FeCoPdAu (Pmmm)

This crystal was derived from FeCoPdNi (Pmmm; itself made from Ni3Fe by substitution) by replacing Ni by Au.

Structure relaxed by PBEsol in the program GPAW. Also run on that structure: r2SCAN (VASP). Relaxed separately: the machine-learned potential SevenNet-0.

Computing times, on virtual CPUs of a shared server
Method | k-points | One run
PBEsol (GPAW) | 10×10×10 | 7.1 min on 8 CPUs
r2SCAN (VASP) | 10×10×10 | not given
SevenNet-0 | n/a | under 1 s on 1 CPU
One run is the wall time to compute the 4-atom cell from scratch, at fixed geometry with those k-points, plus any analysis of its bands, orbitals and charges, which differs between methods.

A machine-learned potential finds that this structure, once disturbed, distorts and gains at least 16 meV per atom. The density of states is a broadened average over interpolated bands, and can be 20% or more from the value at the Fermi level itself. The Fermi velocity is from interpolated bands, which at times puts it 10 to 20% too low. The spins were started parallel, and another order may lie lower.

Property | Method and value
Formation energy (eV/atom) | PBEsol gives 0.083, SevenNet-0 gives 0.083
Spin moment per atom (μB) | PBEsol gives 1.29, r2SCAN gives 1.39
Volume per atom (Å³) | PBEsol gives 13.66, SevenNet-0 gives 14.24
Bulk modulus (GPa) | SevenNet-0 gives 160
Density of states at E_F (states/eV per atom) | PBEsol gives 0.86, r2SCAN gives 0.57
Mean Fermi velocity (10⁵ m/s) | PBEsol gives 3.1, r2SCAN gives 3.9

It has no band gap in PBEsol, and the states at the Fermi level are mainly Co d and Fe d.

At 0 K, SevenNet-0 finds a vibration that is very soft or unstable. In PBEsol it is unstable against its elements.

data_FeCoPdAu
_symmetry_space_group_name_H-M 'Pmmm'
_symmetry_Int_Tables_number 47
_cell_length_a 3.749
_cell_length_b 3.812
_cell_length_c 3.824
_cell_angle_alpha 90
_cell_angle_beta 90
_cell_angle_gamma 90
loop_
_atom_site_label
_atom_site_fract_x
_atom_site_fract_y
_atom_site_fract_z
Fe1 0 0 0
Co1 0.5 0 0.5
Au1 0 0.5 0.5
Pd1 0.5 0.5 0